Relaxed structures: InGaSeTe

The amount of I in strained InGaSeTe was varied, by putting it in place of one Te atom in cells of 28 and 16 atoms. In each cell the atoms and the lattice normal to the strained plane relaxed.

InGaSeTe (R3m), under -1.5% of biaxial strain in the (0001) plane (on the ordered crystal's own axes), relaxed in PBE+D3(BJ) (GPAW):
{"group": "R3m", "cell": {"a": 3.999, "c": 25.04}, "sites": [["Ga", "3a", 0, 0, 0.0041], ["In", "3a", 0, 0, 0.1083], ["Se", "3a", 0, 0, 0.8272], ["Te", "3a", 0, 0, 0.6181]]}

I substituting for Te in InGaSeTe (R3m), under -1.5% of biaxial strain in the (0001) plane (on the ordered crystal's own axes), 14.3% I, relaxed in PBE+D3(BJ) (GPAW):
{"group": "R3", "cell": {"a": 10.579, "c": 25.085}, "sites": [["Ga", "3a", 0, 0, 0.5736], ["Ga", "9b", 0.0533, 0.2624, 0.2447], ["Ga", "9b", 0.1429, 0.7144, 0.5744], ["I", "3a", 0, 0, 0.1952], ["In", "3a", 0, 0, 0.6784], ["In", "9b", 0.0478, 0.2411, 0.3489], ["In", "9b", 0.143, 0.7153, 0.6789], ["Se", "3a", 0, 0, 0.3985], ["Se", "9b", 0.0476, 0.2348, 0.0659], ["Se", "9b", 0.1424, 0.7116, 0.3993], ["Te", "9b", 0.048, 0.2379, 0.854], ["Te", "9b", 0.1412, 0.7129, 0.1867]]}

I substituting for Te in InGaSeTe (R3m), under -1.5% of biaxial strain in the (0001) plane (on the ordered crystal's own axes), 25% I, relaxed in PBE+D3(BJ) (GPAW):
{"group": "R3m", "cell": {"a": 7.997, "c": 25.092}, "sites": [["Ga", "3a", 0, 0, 0.5035], ["Ga", "9b", 0.0322, 0.5161, 0.5053], ["I", "3a", 0, 0, 0.12], ["In", "3a", 0, 0, 0.6081], ["In", "9b", 0.0074, 0.5037, 0.6093], ["Se", "3a", 0, 0, 0.3248], ["Se", "9b", 0.0035, 0.5018, 0.3289], ["Te", "9b", 0.0036, 0.5018, 0.1146]]}
